Relaxed structures: MgCd2ZnO4

In MgCd2ZnO4, every Zn atom was replaced by Co, Cu or Hg. Each began in the structure of MgCd2ZnO4, and the atoms and the lattice relaxed within its symmetry.

MgCd2ZnO4 (R3m), relaxed in LDA (CP2K):
{"group": "R3m", "cell": {"a": 3.342, "c": 33.756}, "sites": [["Cd", "3a", 0, 0, 0.2484], ["Cd", "3a", 0, 0, 0.748], ["Mg", "3a", 0, 0, 0.5002], ["O", "3a", 0, 0, 0.1841], ["O", "3a", 0, 0, 0.4427], ["O", "3a", 0, 0, 0.6835], ["O", "3a", 0, 0, 0.9431], ["Zn", "3a", 0, 0, 0]]}

MgCd2HgO4 (R3m), relaxed in LDA (CP2K):
{"group": "R3m", "cell": {"a": 3.436, "c": 35.25}, "sites": [["Cd", "3a", 0, 0, 0.244], ["Cd", "3a", 0, 0, 0.7537], ["Hg", "3a", 0, 0, 0.9971], ["Mg", "3a", 0, 0, 0.5], ["O", "3a", 0, 0, 0.1825], ["O", "3a", 0, 0, 0.445], ["O", "3a", 0, 0, 0.6927], ["O", "3a", 0, 0, 0.9351]]}
